Relaxed structures: In2PAs

In In2PAs, every In atom was replaced by Al or Ga. Each began in the structure of In2PAs, and the atoms and the lattice relaxed within its symmetry.

In2PAs (P3m1), relaxed in PBEsol (VASP):
{"group": "P3m1", "cell": {"a": 4.222, "c": 13.872}, "sites": [["As", "1a", 0, 0, 0.4401], ["As", "1c", "2/3", "1/3", 0.1833], ["In", "1a", 0, 0, 0.2502], ["In", "1a", 0, 0, 0.7501], ["In", "1c", "2/3", "1/3", 0.5072], ["In", "1c", "2/3", "1/3", 0.9931], ["P", "1a", 0, 0, 0.9346], ["P", "1c", "2/3", "1/3", 0.6913]]}

Al2PAs (P3m1), relaxed in PBEsol (VASP):
{"group": "P3m1", "cell": {"a": 3.935, "c": 12.924}, "sites": [["Al", "1a", 0, 0, 0.2501], ["Al", "1a", 0, 0, 0.7502], ["Al", "1c", "2/3", "1/3", 0.5076], ["Al", "1c", "2/3", "1/3", 0.9926], ["As", "1a", 0, 0, 0.4405], ["As", "1c", "2/3", "1/3", 0.1832], ["P", "1a", 0, 0, 0.9344], ["P", "1c", "2/3", "1/3", 0.6915]]}

Ga2PAs (P3m1), relaxed in PBEsol (VASP):
{"group": "P3m1", "cell": {"a": 3.91, "c": 12.891}, "sites": [["As", "1a", 0, 0, 0.4403], ["As", "1c", "2/3", "1/3", 0.1835], ["Ga", "1a", 0, 0, 0.2504], ["Ga", "1a", 0, 0, 0.7503], ["Ga", "1c", "2/3", "1/3", 0.5076], ["Ga", "1c", "2/3", "1/3", 0.993], ["P", "1a", 0, 0, 0.9341], ["P", "1c", "2/3", "1/3", 0.6909]]}

Ga2PAs (P3m1), held on the lattice of In2PAs, relaxed in PBEsol (VASP):
{"group": "P3m1", "cell": {"a": 4.222, "c": 13.872}, "sites": [["As", "1a", 0, 0, 0.4418], ["As", "1c", "2/3", "1/3", 0.1846], ["Ga", "1a", 0, 0, 0.2499], ["Ga", "1a", 0, 0, 0.7501], ["Ga", "1c", "2/3", "1/3", 0.5077], ["Ga", "1c", "2/3", "1/3", 0.9924], ["P", "1a", 0, 0, 0.9331], ["P", "1c", "2/3", "1/3", 0.6904]]}
